Tetragonal MgSc3Au2 from first principles

The starting structure is a calculated one from the Alexandria database (agm002344059).

Method
The geometry is from r2SCAN (our DFT code, 500 eV cutoff) under symmetry constraints. Single-point runs followed with the hybrid HSE06 (our DFT code). Values from PBEsol (our DFT code) and the machine-learned potential PET-OMat-S follow a separate relaxation.

Computing times, on virtual CPUs of a shared AMD EPYC server
Method | k-points | One run
r2SCAN (our DFT code) | 11×11×4 | 34 s on 1 CPU
r2SCAN (VASP) | 11×11×4 | not given
PBEsol (our DFT code) | 11×11×4 | 21 s on 1 CPU
MS-B86bl (VASP) | 11×11×4 | not given
r2SCAN+SOC (our DFT code) | 11×11×4 | 72 s on 1 CPU
HSE06 (our DFT code) | 10×10×4 | 1.7 min on 6 CPUs
HISS (our DFT code) | 10×10×4 | 57 s on 6 CPUs
PET-OMat-S | n/a | under 1 s on 1 CPU
One run is the wall time to compute the 6-atom cell from scratch, at fixed geometry with those k-points, plus any analysis of its bands, orbitals and charges, which differs between methods.

HSE06 tends to make a metal's bands too wide and its moments too large, so a GGA is often nearer to measurement. The density of states is a broadened average over interpolated bands, and can be 20% or more from the value at the Fermi level itself.

Properties
Property | r2SCAN | HSE06 | PBEsol | PET-OMat-S
Formation energy (eV/atom) | −0.609 | n/a | −0.567 | −0.566
Volume per atom (Å³) | 20.60 | n/a | 20.04 | 20.68
Bulk modulus (GPa) | n/a | n/a | 76 | 69
Density of states at E_F (states/eV per atom) | 0.76 | 0.56 | 0.97 | n/a
Shear modulus (GPa) | n/a | n/a | 34 | 26
Debye temperature from elasticity (K) | n/a | n/a | 258 | 229
Highest phonon at Γ (cm⁻¹) | n/a | n/a | 270 | 258

It has no band gap in r2SCAN, and the states at the Fermi level are mainly Sc d. It has none in HSE06 or HISS either. Local-orbital optB88-vdW in the program CP2K has no result, as it failed a test of convergence.

Stability
At 0 K, PBEsol finds no imaginary vibration at the zone centre, though PET-OMat-S finds a vibration that is very soft or unstable.

Structure
data_MgSc3Au2
_symmetry_space_group_name_H-M 'P4/mmm'
_symmetry_Int_Tables_number 123
_cell_length_a 3.44
_cell_length_b 3.44
_cell_length_c 10.446
_cell_angle_alpha 90
_cell_angle_beta 90
_cell_angle_gamma 90
loop_
_atom_site_label
_atom_site_fract_x
_atom_site_fract_y
_atom_site_fract_z
Mg1 0.5 0.5 0.5
Sc1 0 0 0
Sc2 0 0 0.314
Au1 0.5 0.5 0.1681